Relaxed structures: NaIn2GaI4

One point defect at a time was put into NaIn2GaI4: Ga vacancy; Na-on-Ga antisite; I vacancy (next to 1 Ga, 3 In and 2 Na). The perfect cell has 32 atoms. Its lattice was held, and the atoms relaxed.

A neutral Ga vacancy in NaIn2GaI4 (P2/m), 32-atom cell, relaxed in r2SCAN:
{"group": "C2/m", "cell": {"a": 16.442, "b": 18.94, "c": 9.654, "beta": 124.68}, "sites": [["Ga", "2b", 0, 0.5, 0], ["Ga", "4g", 0, 0.2476, 0], ["I", "4i", 0.2427, 0.5, 0.2294], ["I", "4i", 0.2443, 0, 0.2258], ["I", "8j", 0.0064, 0.1348, 0.7462], ["I", "8j", 0.0086, 0.3797, 0.7797], ["I", "8j", 0.2462, 0.25, 0.2292], ["In", "2c", 0, 0, 0.5], ["In", "2d", 0, 0.5, 0.5], ["In", "4h", 0, 0.2587, 0.5], ["In", "8j", 0.2455, 0.1229, 0.4867], ["Na", "8j", 0.2469, 0.1237, 0.9978]]}

A neutral Ga vacancy in NaIn2GaI4 (P2/m), 32-atom cell, relaxed in PBEsol:
{"group": "C2/m", "cell": {"a": 16.125, "b": 18.591, "c": 9.435, "beta": 124.77}, "sites": [["Ga", "2b", 0, 0.5, 0], ["Ga", "4g", 0, 0.2474, 0], ["I", "4i", 0.2422, 0.5, 0.2308], ["I", "4i", 0.2456, 0, 0.2298], ["I", "8j", 0.0059, 0.1342, 0.7481], ["I", "8j", 0.0068, 0.3791, 0.7769], ["I", "8j", 0.2452, 0.2508, 0.2308], ["In", "2c", 0, 0, 0.5], ["In", "2d", 0, 0.5, 0.5], ["In", "4h", 0, 0.2597, 0.5], ["In", "8j", 0.2462, 0.1234, 0.4896], ["Na", "8j", 0.2473, 0.1238, 0.9991]]}

A neutral Na-on-Ga antisite in NaIn2GaI4 (P2/m), 32-atom cell, relaxed in r2SCAN:
{"group": "C2/m", "cell": {"a": 16.442, "b": 18.94, "c": 9.654, "beta": 124.68}, "sites": [["Ga", "2b", 0, 0.5, 0], ["Ga", "4g", 0, 0.2489, 0], ["I", "4i", 0.2417, 0, 0.2265], ["I", "4i", 0.2445, 0.5, 0.2279], ["I", "8j", 0.0076, 0.1231, 0.7726], ["I", "8j", 0.0091, 0.3747, 0.7692], ["I", "8j", 0.2447, 0.2499, 0.2274], ["In", "2c", 0, 0, 0.5], ["In", "2d", 0, 0.5, 0.5], ["In", "4h", 0, 0.2504, 0.5], ["In", "8j", 0.2499, 0.1251, 0.4997], ["Na", "2a", 0, 0, 0], ["Na", "8j", 0.2491, 0.1247, 0.9996]]}

A neutral Na-on-Ga antisite in NaIn2GaI4 (P2/m), 32-atom cell, relaxed in PBEsol:
{"group": "C2/m", "cell": {"a": 16.125, "b": 18.591, "c": 9.435, "beta": 124.77}, "sites": [["Ga", "2b", 0, 0.5, 0], ["Ga", "4g", 0, 0.2494, 0], ["I", "4i", 0.2429, 0, 0.2291], ["I", "4i", 0.2439, 0.5, 0.23], ["I", "8j", 0.0066, 0.1245, 0.7696], ["I", "8j", 0.0074, 0.3751, 0.7694], ["I", "8j", 0.244, 0.2499, 0.2295], ["In", "2c", 0, 0, 0.5], ["In", "2d", 0, 0.5, 0.5], ["In", "4h", 0, 0.2515, 0.5], ["In", "8j", 0.2499, 0.1251, 0.5], ["Na", "2a", 0, 0, 0], ["Na", "8j", 0.2494, 0.1248, 0.9994]]}

A neutral I vacancy (next to 1 Ga, 3 In and 2 Na) in NaIn2GaI4 (P2/m), 32-atom cell, spin-polarized, relaxed in r2SCAN:
31
Lattice="5.4913 0 7.9406 -8.2208 9.4698 -0.0018 -8.2208 -9.4698 -0.0018" pbc="T T T"
Ga -4.069 -2.436 0.048
Ga -12.289 -2.299 0.046
Ga -12.192 2.367 0.029
Ga -4.062 2.367 0.136
I -6.916 2.367 1.748
I -6.898 -2.471 1.832
I -6.898 7.206 1.832
I -10.84 -4.754 1.868
I -10.899 0 1.867
I -2.619 0.019 1.87
I -10.899 4.734 1.867
In -5.787 -8.942 3.879
In -5.787 -5.263 3.879
In -5.477 -0.011 3.937
In -0.769 2.367 3.901
In -5.477 4.746 3.937
In -9.594 -2.365 3.967
In -1.373 -2.37 3.969
In -9.537 2.367 3.976
I -4.149 -2.268 6.063
I 0.024 0.016 6.135
I 0.024 4.719 6.135
I -4.149 7.002 6.063
I -4.012 -7.102 6.236
I -0.024 -4.744 6.171
I -8.244 0.009 6.169
I -4.232 2.367 6.206
Na -2.846 -4.506 7.767
Na -2.846 9.241 7.767
Na -2.754 -0.031 7.934
Na -2.754 4.766 7.934

A neutral I vacancy (next to 1 Ga, 3 In and 2 Na) in NaIn2GaI4 (P2/m), 32-atom cell, spin-polarized, relaxed in PBEsol:
31
Lattice="5.3822 0 7.7487 -8.0624 9.2956 0.0016 -8.0624 -9.2956 0.0016" pbc="T T T"
Ga -11.951 2.324 0.015
Ga -12.056 -2.309 0.058
Ga -3.994 -2.339 0.057
Ga -4.007 2.324 0.078
I -6.763 2.324 1.724
I -6.734 -2.43 1.824
I -6.734 7.078 1.824
I -10.66 -4.685 1.86
I -10.739 0.005 1.865
I -2.597 0.037 1.859
I -10.739 4.643 1.865
In -5.648 -8.813 3.696
In -5.648 -5.13 3.696
In -0.876 2.324 3.795
In -9.412 -2.318 3.919
In -1.349 -2.33 3.918
In -5.379 0.004 3.853
In -9.358 2.324 3.902
In -5.379 4.643 3.853
I -4.098 -2.302 5.893
I -4.098 6.95 5.893
I -3.971 -6.972 6.034
I 0.01 -4.656 6.034
I -8.052 0.009 6.035
I 0.048 -0.004 5.994
I -4.053 2.324 5.981
I 0.048 4.652 5.994
Na -2.768 -4.498 7.632
Na -2.768 9.145 7.632
Na -2.714 -0.057 7.734
Na -2.714 4.705 7.734
